Relaxed structures from a DFT study of As on O's site in MgAl2O4 (Fd-3m)

They can include metastable forms and reference structures, such as a clean host or a free molecule. Learned potentials proposed many of the starting structures, and made any amorphous part.

A periodic cell (Al24AsMg12O47, charge -1), relaxed in r2SCAN:
84
Lattice="-8.0847 -4.0424 4.0424 -4.0424 4.0424 8.0847 -4.0424 8.0847 -4.0424" pbc="T T T"
Al -4.047 6.051 -1.992
Al -6.082 8.052 -1.973
O -5.947 6.142 -1.903
O -9.955 3.853 -0.19
O -4.132 6.161 -0.083
O -5.943 7.955 -0.078
Al -2.045 2.045 -0.02
Al -8.049 4.047 0.012
Al -6.012 6.043 -0.006
O -3.912 1.886 0.126
O -6.09 4.142 0.104
O -7.843 5.932 0.056
Mg -11.588 4.58 0.537
Mg -7.049 1.033 1.047
Mg -7.041 9.106 0.997
O -3.928 0.079 1.947
O -10.22 1.929 1.905
O -2.12 1.895 1.919
O -7.831 4.1 1.893
As -10.253 5.927 1.872
O -6.108 5.958 1.924
Al -4.01 2.008 2.048
Al -5.992 4.042 1.995
Al -7.979 6.075 2.02
O -8.22 -0.091 2.092
O -5.893 2.153 2.107
O -4.098 3.932 2.141
O -12.314 3.853 2.169
O -8.159 8.056 2.155
Mg -9.169 3.197 2.955
Mg -5.045 7.071 3.081
Mg -5.103 -1.064 3.164
O -8.292 -1.881 3.833
O -10.033 -0.091 3.904
O -4.142 2.141 3.949
O -5.915 3.955 3.931
Al -8.11 0.048 4.015
O -6.229 0.243 4.047
Al -6.104 2.074 3.987
Al -4.006 4.026 4.047
O -8.15 6.224 3.974
O -9.971 8.056 3.965
Al -8.088 8.116 4.037
O -8.032 2.016 4.093
Al -12.113 4.047 4.075
Al -10.106 6.074 4.144
O -6.178 8.22 4.151
O -7.965 10.087 4.159
O -10.231 4.101 4.292
O -12.067 5.933 4.279
Mg -7.084 5.036 5.041
Mg -11.077 1.034 5.075
Mg -11.128 9.106 5.084
O -8.076 0.242 5.897
O -6.228 1.955 5.897
O -7.973 8.22 5.946
Al -6.086 0.101 6.041
Al -8.138 2.073 6.02
O -12.021 4.142 6.032
O -3.921 4.145 6.008
O -10.201 5.958 6.015
Al -14.097 8.051 6.043
Al -10.129 4.043 6.132
Al -12.129 6.043 6.112
O -5.995 6.191 6.13
Al -6.073 8.107 6.051
O -10.017 2.154 6.232
O -8.194 3.954 6.21
O -14.026 6.142 6.177
O -12.202 7.955 6.181
Mg -8.964 -1.062 7.023
Mg -5.115 2.966 7.009
Mg -9.043 7.071 7.079
O -8.176 2.141 7.983
O -9.984 3.932 8.026
O -12.207 6.16 7.992
Al -10.077 2.009 8.115
Al -8.078 4.027 8.12
Al -14.116 6.051 8.078
O -10.178 0.079 8.197
O -11.999 1.886 8.212
O -6.117 4.144 8.204
O -10.206 1.895 10.005
Al -12.145 2.045 10.079

A periodic cell (Al24AsMg12O47, charge +1, atomic moments summing to 1.2 μB), relaxed in r2SCAN:
84
Lattice="-8.0847 -4.0424 4.0424 -4.0424 4.0424 8.0847 -4.0424 8.0847 -4.0424" pbc="T T T"
Al -4.048 6.054 -1.976
Al -6.081 8.071 -1.972
O -5.963 6.155 -1.882
O -9.956 3.876 -0.17
O -4.129 6.173 -0.081
O -5.941 7.974 -0.074
Al -2.045 2.059 -0.013
Al -8.06 4.051 0.016
Al -6.022 6.066 0.012
O -3.912 1.891 0.119
O -6.142 4.167 0.136
O -7.925 5.974 0.141
Mg -11.745 4.422 0.38
Mg -7.046 1.018 1.022
Mg -7.052 9.109 1.007
As -10.346 5.814 1.778
O -3.917 0.094 1.918
O -10.224 1.923 1.901
O -2.128 1.904 1.923
O -7.921 4.176 1.935
O -6.088 5.972 1.939
Al -10.107 0.021 2.018
Al -4.021 2.017 2.039
Al -6.016 4.044 2.026
O -8.203 -0.088 2.104
O -5.929 2.14 2.127
O -4.124 3.924 2.145
Al -7.903 6.112 2.061
O -8.196 8.012 2.145
O -12.295 3.876 2.168
Mg -9.117 3.07 3.007
Mg -5.055 -1.028 3.058
Mg -5.003 7.102 3.071
O -8.264 -1.883 3.86
O -10.021 -0.088 3.921
O -5.936 3.941 3.942
O -8.186 6.218 3.938
O -9.98 8.012 3.929
Al -8.101 0.011 4.023
Al -6.086 2.039 3.999
O -4.156 2.135 3.956
Al -8.076 8.137 4.049
O -6.183 0.138 4.134
O -8 1.93 4.124
Al -4.027 4.035 4.052
Al -12.109 4.051 4.064
O -6.188 8.221 4.138
O -7.975 10.11 4.149
O -10.189 4.176 4.203
O -11.984 5.974 4.199
Al -10.063 6.112 4.222
Mg -7.079 5.054 5.046
Mg -11.103 1.018 5.079
Mg -11.118 9.109 5.072
O -7.991 0.138 5.941
O -6.23 1.943 5.895
O -7.987 8.221 5.937
Al -8.126 2.039 6.038
O -11.989 4.167 5.982
O -3.92 4.157 6.05
O -10.185 5.972 6.036
Al -14.096 8.072 6.043
Al -6.055 0.146 6.07
Al -10.099 4.044 6.109
Al -12.113 6.066 6.103
O -5.984 6.202 6.14
O -9.998 2.14 6.196
O -8.182 3.941 6.188
O -14.006 6.155 6.162
O -12.198 7.974 6.184
Mg -5.151 2.964 6.974
Mg -9.067 -1.028 7.07
Mg -9.054 7.102 7.121
O -8.169 2.135 7.968
O -9.98 3.924 8
O -12.206 6.173 7.995
Al -10.085 2.017 8.104
Al -8.073 4.035 8.098
Al -14.101 6.054 8.077
O -10.206 0.094 8.207
O -12.005 1.891 8.212
O -6.075 4.157 8.204
O -10.202 1.904 9.997
Al -12.137 2.059 10.079

A periodic cell (Al24AsMg12O47, charge +3), relaxed in r2SCAN:
84
Lattice="-8.0847 -4.0424 4.0424 -4.0424 4.0424 8.0847 -4.0424 8.0847 -4.0424" pbc="T T T"
Al -4.068 6.057 -1.971
O -5.989 6.145 -1.856
O -9.961 3.898 -0.238
Al -8.092 4.075 -0.052
O -4.139 6.19 -0.079
Al -2.028 2.06 0.012
Al -6.053 6.078 0.016
O -5.972 7.975 -0.048
O -3.917 1.907 0.13
O -6.219 4.161 0.213
O -7.969 5.999 0.188
Mg -11.762 4.381 0.364
Mg -7.056 1.028 1.043
Mg -7.081 9.14 1
O -3.935 0.105 1.922
O -10.238 1.911 1.89
O -2.138 1.902 1.936
O -8.313 4.326 1.942
Al -10.099 0.005 2.029
Al -4.013 2.02 2.043
Al -5.896 4.069 2.05
As -10.099 5.115 2.029
O -6.099 5.954 1.964
O -8.187 -0.09 2.137
Al -2.077 -0.006 2.071
O -5.965 2.187 2.137
O -4.089 3.934 2.148
Al -7.858 6.231 2.092
O -8.226 8.025 2.143
O -12.366 3.897 2.166
Mg -5.061 -1.023 3.046
Mg -9.076 2.861 3.051
Mg -4.971 7.125 3.058
O -10.187 4.328 3.813
O -8.2 -1.906 3.928
O -9.991 -0.09 3.942
O -5.962 3.967 3.919
O -9.983 8.025 3.901
Al -6.073 2.038 4.013
O -4.176 2.157 3.952
Al -12.18 4.075 4.036
O -8.164 6.265 3.965
Al -8.067 -0.038 4.061
Al -4.021 4.054 4.068
Al -8.059 8.172 4.068
O -6.178 8.229 4.127
O -7.981 10.134 4.147
O -6.154 0.094 4.189
O -7.961 1.877 4.168
O -11.939 5.999 4.161
Al -10.035 6.233 4.272
Mg -11.127 9.139 5.047
Mg -11.086 1.026 5.072
Mg -7.059 5.089 5.068
O -6.227 1.944 5.901
O -11.914 4.161 5.909
O -8 8.228 5.949
O -7.938 0.094 5.974
O -3.923 4.16 6.042
O -10.165 5.951 6.029
Al -14.098 8.079 6.009
Al -6.067 0.152 6.059
Al -8.115 2.039 6.055
O -13.986 6.145 6.14
Al -12.114 6.077 6.078
O -9.992 2.185 6.162
O -8.209 3.967 6.164
Al -10.078 4.066 6.233
O -5.952 6.204 6.176
O -12.174 7.974 6.156
Mg -5.164 2.987 6.964
Mg -9.08 -1.024 7.068
Mg -9.07 7.125 7.158
O -8.175 2.156 7.952
O -9.982 3.935 8.04
O -12.207 6.19 7.989
Al -10.084 2.02 8.114
Al -8.061 4.054 8.106
Al -14.098 6.058 8.06
O -10.205 0.105 8.193
O -11.998 1.907 8.211
O -6.088 4.159 8.204
O -10.191 1.902 9.989
Al -12.116 2.061 10.1

A periodic cell (Al24AsMg12O47, charge +3, atomic moments summing to 1.3 μB), relaxed in r2SCAN:
84
Lattice="-8.0847 -4.0424 4.0424 -4.0424 4.0424 8.0847 -4.0424 8.0847 -4.0424" pbc="T T T"
Al -4.042 6.057 -1.973
Al -6.086 8.094 -1.961
O -5.939 6.18 -1.887
O -4.104 6.204 -0.093
O -5.917 8.006 -0.068
Al -2.055 2.07 -0.005
Al -7.961 4.078 0.044
Al -5.982 6.092 0.017
O -3.902 1.879 0.118
O -9.988 4.176 0.125
O -6.103 4.188 0.144
Mg -12.048 4.286 0.213
O -7.899 5.99 0.157
Mg -7.05 1.031 1.027
Mg -7.034 9.136 1.046
As -10.298 5.444 1.498
O -3.897 0.094 1.905
O -10.235 1.918 1.907
O -2.118 1.9 1.916
O -6.042 5.979 1.943
Al -4.011 2.01 2.038
Al -5.973 4.046 2.042
O -7.897 4.188 1.953
O -8.214 -0.093 2.095
O -5.918 2.146 2.122
O -12.241 3.931 2.142
O -4.103 3.915 2.146
Al -7.829 6.103 2.054
O -8.241 7.96 2.11
Mg -5.016 -1.01 3.035
Mg -9.104 3.056 3.037
Mg -4.974 7.099 3.093
O -10.032 7.912 3.834
O -8.226 -1.895 3.892
O -10.023 -0.098 3.913
O -8.246 6.178 3.888
Al -8.102 0.006 4.01
Al -6.09 2.033 3.977
O -4.149 2.134 3.973
O -5.922 3.94 3.954
Al -4.017 4.033 4.036
Al -8.102 8.109 4.026
O -6.178 0.112 4.113
O -8.006 1.904 4.118
Al -12.101 4.072 4.082
O -6.217 8.205 4.12
O -7.987 10.142 4.129
O -10.189 4.2 4.218
O -11.963 5.993 4.193
Al -10.078 6.08 4.304
Mg -7.084 5.053 5.04
Mg -11.099 1.018 5.073
Mg -11.106 9.095 5.063
O -7.964 0.077 5.919
O -6.262 1.911 5.856
O -8.014 8.219 5.901
Al -6.085 0.142 5.989
Al -8.139 2.026 6.028
O -12.007 4.213 6.003
Al -10.101 4.041 6.137
O -3.895 4.166 6.122
O -10.209 5.997 6.09
Al -12.128 6.098 6.142
O -5.975 6.189 6.15
Al -6.075 8.082 6.061
O -10.003 2.139 6.196
O -8.186 3.94 6.187
O -14.045 6.277 6.277
O -12.238 8.021 6.252
Mg -5.201 2.929 6.883
Mg -9.074 -1.025 7.062
Mg -9.024 7.104 7.142
O -8.161 2.123 7.959
O -9.986 3.923 8.009
O -12.263 6.244 8.049
Al -10.082 2.024 8.099
Al -8.072 4.031 8.092
Al -14.121 6.013 8.137
O -10.202 0.093 8.212
O -11.997 1.875 8.226
O -6.038 4.145 8.186
O -10.193 1.921 10.002
Al -10.06 0.063 10.052
Al -12.128 2.072 10.078

A periodic cell (Al24AsMg12O47, atomic moments summing to 0.6 μB), relaxed in r2SCAN:
84
Lattice="-8.0847 -4.0424 4.0424 -4.0424 4.0424 8.0847 -4.0424 8.0847 -4.0424" pbc="T T T"
Al -4.054 6.053 -1.987
Al -6.085 8.064 -1.976
O -5.971 6.149 -1.888
O -9.957 3.867 -0.187
O -4.135 6.168 -0.085
O -5.948 7.966 -0.077
Al -2.05 2.052 -0.023
Al -8.056 4.045 0.015
Al -6.029 6.061 0.009
O -3.916 1.888 0.119
O -6.122 4.165 0.111
O -7.92 5.953 0.131
Mg -11.67 4.508 0.456
Mg -7.051 1.029 1.035
Mg -7.058 9.097 1.008
As -10.297 5.866 1.829
O -3.923 0.087 1.929
O -10.229 1.929 1.896
O -2.124 1.899 1.917
O -7.85 4.124 1.917
O -6.089 5.961 1.933
Al -4.013 2.011 2.041
Al -5.994 4.038 2.008
O -8.22 -0.088 2.087
O -5.903 2.148 2.108
O -4.106 3.927 2.14
Al -7.925 6.067 2.083
O -8.184 8.005 2.146
O -12.313 3.865 2.168
Mg -9.154 3.149 2.969
Mg -5.077 -1.035 3.091
Mg -5.024 7.091 3.076
O -8.29 -1.878 3.835
O -10.037 -0.089 3.904
O -4.147 2.134 3.949
O -5.919 3.941 3.938
O -9.977 8.003 3.937
Al -8.114 0.034 4.009
Al -6.101 2.053 3.986
O -8.145 6.21 3.979
Al -8.086 8.123 4.036
O -6.215 0.202 4.062
O -8.024 1.98 4.099
Al -12.109 4.044 4.069
Al -4.016 4.028 4.05
O -6.188 8.226 4.137
O -7.979 10.093 4.145
O -11.992 5.952 4.203
Al -10.04 6.063 4.192
O -10.207 4.121 4.276
Mg -11.089 1.029 5.073
Mg -7.069 5.027 5.055
Mg -11.115 9.095 5.063
O -8.059 0.2 5.908
O -6.229 1.924 5.894
O -7.988 8.224 5.935
Al -6.096 0.081 6.022
Al -8.137 2.052 6.023
O -3.924 4.148 6.026
O -12.012 4.165 6.003
O -10.191 5.961 6.029
Al -14.099 8.064 6.04
Al -6.076 8.108 6.049
Al -10.116 4.036 6.13
Al -12.115 6.061 6.095
O -5.995 6.199 6.129
O -10.015 2.146 6.222
O -8.186 3.94 6.204
O -14.012 6.15 6.155
O -12.199 7.967 6.176
Mg -9.032 -1.035 7.047
Mg -5.139 2.96 6.984
Mg -9.05 7.09 7.099
O -8.174 2.133 7.975
O -9.984 3.926 8.018
O -12.208 6.168 7.989
Al -10.082 2.011 8.111
Al -8.074 4.027 8.107
Al -14.111 6.054 8.071
O -10.193 0.086 8.202
O -12.004 1.888 8.209
O -6.099 4.148 8.199
O -10.208 1.899 10
Al -12.147 2.053 10.075

A periodic cell (Al24AsMg12O47, charge +2, atomic moments summing to 2 μB), relaxed in r2SCAN:
84
Lattice="-8.0847 -4.0424 4.0424 -4.0424 4.0424 8.0847 -4.0424 8.0847 -4.0424" pbc="T T T"
Al -4.031 6.052 -1.98
Al -6.069 8.096 -1.969
O -5.928 6.184 -1.897
O -9.976 3.934 -0.1
O -4.11 6.187 -0.097
O -5.917 7.987 -0.08
Al -2.041 2.064 0.004
Al -8.039 4.057 0.025
Al -6 6.073 0.002
O -3.9 1.886 0.124
O -6.128 4.177 0.134
O -7.91 5.979 0.141
Mg -11.881 4.31 0.243
Mg -7.046 1.02 1.028
Mg -7.048 9.109 1.017
As -10.406 5.727 1.72
O -3.899 0.096 1.918
O -10.228 1.911 1.896
O -2.116 1.91 1.93
O -7.914 4.186 1.935
O -6.063 5.978 1.933
Al -4.012 2.017 2.044
Al -5.997 4.045 2.026
Al -7.861 6.093 2.038
O -8.206 -0.096 2.108
O -5.921 2.144 2.124
O -12.224 3.934 2.148
O -4.113 3.922 2.147
O -8.243 7.967 2.111
Mg -9.118 3.071 3.007
Mg -5.038 -1.015 3.053
Mg -4.989 7.098 3.084
O -8.216 -1.887 3.908
O -10.016 -0.096 3.919
O -5.932 3.947 3.944
O -8.232 6.19 3.892
O -10.013 7.967 3.881
Al -8.106 0.027 4.019
Al -6.093 2.045 3.986
O -4.157 2.136 3.967
Al -8.094 8.12 4.03
O -6.189 0.133 4.127
O -8.01 1.931 4.115
Al -4.022 4.037 4.053
Al -12.1 4.057 4.085
O -6.209 8.211 4.125
O -7.991 10.119 4.133
O -10.19 4.186 4.21
O -11.984 5.979 4.214
Al -10.086 6.093 4.264
Mg -7.084 5.063 5.041
Mg -11.096 1.02 5.079
Mg -11.108 9.109 5.076
O -7.998 0.133 5.935
O -6.254 1.936 5.871
O -8 8.211 5.916
Al -6.094 0.158 6.031
Al -8.139 2.045 6.032
O -11.991 4.177 5.996
Al -10.099 4.045 6.128
O -3.916 4.161 6.094
O -10.192 5.977 6.062
Al -12.122 6.072 6.124
Al -14.093 8.095 6.055
Al -6.069 8.09 6.056
O -10 2.144 6.204
O -8.181 3.947 6.193
O -14.021 6.184 6.196
O -5.965 6.189 6.159
O -12.205 7.987 6.208
Mg -5.193 2.948 6.932
Mg -9.071 -1.015 7.087
Mg -9.041 7.098 7.135
O -8.158 2.136 7.967
O -9.978 3.922 8.011
O -12.221 6.187 8.014
Al -10.081 2.017 8.113
Al -8.072 4.037 8.103
Al -14.105 6.052 8.093
O -10.207 0.096 8.226
O -12.001 1.886 8.225
O -6.031 4.161 8.208
O -10.195 1.91 10.009
Al -12.12 2.064 10.084

A periodic cell (Al24AsMg12O47, charge +3), relaxed in r2SCAN:
84
Lattice="-8.0847 -4.0424 4.0424 -4.0424 4.0424 8.0847 -4.0424 8.0847 -4.0424" pbc="T T T"
Al -4.034 5.999 -1.956
Al -6.059 8.051 -1.97
O -5.948 6.139 -1.876
O -9.973 3.944 -0.08
O -4.112 6.144 -0.066
O -5.897 7.986 -0.087
Al -2.045 2.052 0.017
Al -8.075 4.073 0.044
Al -6.017 6.059 0.02
O -3.901 1.89 0.122
O -6.16 4.17 0.153
O -7.948 5.989 0.169
Mg -11.84 4.208 0.27
Mg -7.029 1.027 1.006
Mg -7.02 9.103 1.015
As -11.297 6.175 1.798
O -3.899 0.082 1.906
O -10.214 1.877 1.911
O -2.143 1.893 1.926
O -6.075 5.971 1.942
Al -4.03 2.007 2.045
Al -6.018 4.053 2.034
O -7.959 4.21 1.951
Al -7.883 6.083 2.028
O -8.177 -0.096 2.096
O -5.935 2.148 2.136
O -8.186 7.965 2.109
O -12.219 3.8 2.152
O -4.116 3.914 2.158
Mg -9.129 3.071 3
Mg -4.98 7.109 3.046
Mg -5.033 -1.019 3.053
O -8.069 -1.874 3.94
O -9.957 -0.119 3.939
Al -8.076 0.082 3.938
O -8.23 6.191 3.871
O -9.965 7.983 3.882
Al -6.074 2.054 3.991
O -4.148 2.14 3.982
O -5.933 3.943 3.964
Al -8.054 8.128 4.03
O -6.169 0.161 4.117
Al -12.08 4.013 4.059
Al -4.033 4.05 4.058
O -11.92 6.019 4.143
O -6.18 8.198 4.13
O -7.974 10.095 4.118
O -8.019 1.921 4.161
O -10.175 4.23 4.167
Al -10.026 6.119 4.286
Mg -7.053 5.108 5.04
Mg -11.083 0.991 5.085
Mg -11.104 9.098 5.062
O -7.933 -0.086 5.938
O -6.267 1.904 5.89
O -7.972 8.173 5.923
Al -5.95 0.145 6.016
Al -8.11 2.141 6.037
O -11.975 4.196 5.955
Al -10.092 4.061 6.107
O -3.908 4.175 6.115
O -10.184 5.988 6.065
Al -12.101 6.092 6.14
Al -14.086 8.108 6.086
O -9.962 2.134 6.181
O -8.164 3.99 6.185
O -13.992 6.188 6.176
O -5.901 6.174 6.202
O -12.203 7.992 6.204
Mg -5.191 2.949 6.921
Mg -9.239 -1.042 7.181
Mg -9.055 7.115 7.157
O -8.143 2.132 7.934
O -9.971 3.921 7.987
O -12.215 6.19 8.017
Al -10.076 2.027 8.103
Al -8.074 4.049 8.106
Al -14.085 6.051 8.1
O -12.002 1.9 8.209
O -5.998 4.169 8.213
O -10.232 0.129 8.251
O -10.183 1.927 9.994
Al -12.079 2.061 10.057
Al -14.131 4.036 10.094

A periodic cell (Al52AsMg26O103, charge -1), relaxed in r2SCAN:
182
Lattice="12.1271 4.0424 0 4.0424 0 12.1271 0 -12.1271 4.0424" pbc="T T T"
Mg 9.068 1 0.996
O 1.894 -2.105 1.888
O 9.988 -2.11 1.894
O 4.276 0.04 1.87
O 12.217 0.136 1.883
Al 2.022 -3.995 2.005
Al 8.09 -2.019 2.026
Al 6.106 -0.019 1.996
Al 12.086 2.007 2.04
O 3.93 -4.12 2.119
O 6.207 -1.925 2.133
O 7.99 -0.115 2.14
O 10.152 2.095 2.147
Mg 7.067 -5.031 3.021
Mg 11.077 -0.961 3.01
Mg 2.978 -0.88 2.979
O 11.914 -5.921 3.823
O 6.19 -8.19 3.922
O 3.919 -5.906 3.927
O 2.12 -4.098 3.913
O 10.184 -4.119 3.895
O 7.977 -1.903 3.942
O 6.181 -0.104 3.932
Al 8.087 -8.079 4.018
Al 1.987 -5.991 4.008
Al 10.07 -6.025 4.003
Al 4.031 -3.998 4.024
Al 12.115 -3.999 4.024
Al 6.054 -2.002 4.033
O 11.975 2.116 3.951
O 4.277 -10.242 4.068
O 10.029 -7.972 4.131
O 1.873 -7.826 4.065
O 8.188 -6.171 4.129
O 5.947 -3.911 4.141
O 4.134 -2.086 4.131
O 12.204 -2.042 4.119
Al 8.071 0.007 4.056
Al 10.072 2.025 4.055
O 9.967 0.124 4.168
O 8.165 1.922 4.171
O 1.869 0.039 4.281
Mg 0.543 -11.574 4.582
Mg 5.061 -7.043 5.019
Mg 9.107 -3.015 5.055
Mg 5.064 1.003 5.075
Mg 13.13 1.038 5.056
As 1.863 -10.243 5.909
O 6.015 -10.217 5.937
O 8.186 -7.971 5.928
O 9.991 -6.173 5.931
O 1.894 -6.095 5.934
O 4.153 -3.912 5.941
O 12.153 -3.79 5.908
O 5.948 -2.119 5.947
Al 8.092 -6.052 6.049
Al 6.067 -4.032 6.047
Al 4.036 -2.007 6.049
Al 12.091 -1.959 6.028
O 8.167 0.127 5.968
O 9.963 1.921 5.971
Al 4.15 -10.097 6.059
Al 10.062 -8.101 6.084
Al 2.017 -7.958 6.056
O 7.98 -4.148 6.15
Al 10.077 0.023 6.077
Al 14.119 4.02 6.111
O 11.904 -8.28 6.193
O 3.991 -8.122 6.2
O 6.183 -5.94 6.153
O 2.133 -1.934 6.202
O 10.184 -1.862 6.17
O 3.926 -0.11 6.195
O 11.993 -0.072 6.172
Mg 11.24 -5.102 7.01
Mg 7.074 -9.074 7.082
Mg 3.047 -5.04 7.067
Mg 7.074 -1.02 7.078
O 3.99 -9.954 8.032
O 10.169 -8.206 7.996
O 2.162 -8.125 8.029
O 7.981 -5.956 7.957
O 6.189 -4.151 7.951
O 3.932 -1.917 7.983
O 12.008 -1.89 7.962
O 10.204 -0.099 7.981
Al 4.051 -8.064 8.09
Al 12.107 -8.084 8.113
Al 6.073 -6.052 8.078
Al 8.114 -4.053 8.058
Al 10.113 -2.034 8.063
Al 4.036 -0.009 8.09
Al 12.112 0.002 8.075
Al 14.144 1.996 8.071
Al 2.016 -10.098 8.196
O 5.975 -7.946 8.213
O 4.172 -6.137 8.205
O 10.028 -3.959 8.158
O 8.21 -2.149 8.168
O 5.944 0.108 8.188
O 14.031 0.096 8.184
O 12.229 1.905 8.181
O 12.152 -6.201 8.326
Mg 9.086 -7.059 9.11
Mg 5.057 -3.058 9.066
Mg 13.111 -3.014 9.102
Mg 9.092 1.026 9.101
O 4.166 -7.943 10.016
O 5.962 -6.146 10.003
O 8.207 -3.949 9.968
O 10.005 -2.152 9.968
O 4.143 0.106 10.029
O 12.228 0.102 9.979
O 14.007 1.878 9.958
Al 8.063 -10.09 10.121
Al 6.064 -8.063 10.118
O 12.205 -7.994 10.073
O 14.023 -6.179 10.064
Al 4.047 -6.048 10.105
Al 10.109 -4.056 10.086
Al 8.098 -2.038 10.077
Al 6.092 -0.023 10.064
Al 14.131 -0.016 10.088
Al 12.116 2.021 10.075
O 6.164 -9.981 10.237
O 7.966 -8.178 10.24
Al 12.088 -6.083 10.156
O 12.006 -4.151 10.229
O 3.92 -4.133 10.209
O 6.195 -1.955 10.153
O 14.252 -1.901 10.214
O 7.998 -0.135 10.176
O 10.242 2.142 10.183
O 10.177 -5.952 10.259
Mg 15.081 2.975 11.035
Mg 3.039 -9.071 11.119
Mg 11.071 -9.103 11.148
Mg 7.085 -5.035 11.119
Mg 11.121 -1.036 11.082
O 6.196 -0.2 11.905
O 7.962 -9.985 12.032
O 6.159 -8.181 12.032
O 14.257 -8.215 12.047
O 3.927 -5.928 12.013
O 11.985 -5.939 12.041
O 10.202 -4.136 12.022
O 7.997 -1.935 11.978
O 14.249 -0.092 12.001
O 12.043 2.141 11.986
Al 6.058 -10.092 12.142
Al 10.076 -6.045 12.149
Al 4.028 -4.021 12.11
Al 12.111 -4.027 12.124
Al 6.086 -2.039 12.084
Al 14.142 -2.01 12.118
Al 8.111 -0.002 12.11
Al 10.149 2.005 12.094
O 4.142 -10.222 12.233
Al 8.061 -8.077 12.163
O 5.936 -3.91 12.213
O 14.028 -3.912 12.22
O 4.134 -2.072 12.215
O 12.236 -2.12 12.229
O 10.066 0.096 12.208
O 9.968 -7.964 12.262
O 8.172 -6.164 12.261
Mg 13.115 -7.07 13.113
Mg 5.054 -7.039 13.144
Mg 9.101 -3.004 13.143
O 5.941 -10.219 14.036
O 12.229 -3.917 14.027
Al 4.012 -10.071 14.109
O 8.16 -7.977 14.079
O 9.977 -6.164 14.055
Al 14.136 -4.024 14.124
O 3.906 -8.161 14.218
O 12.022 -8.189 14.244
Al 10.082 -8.08 14.158
Al 8.062 -6.05 14.163
O 6.162 -5.884 14.227
O 14.21 -5.925 14.198
Mg 7.013 -9.137 15.279
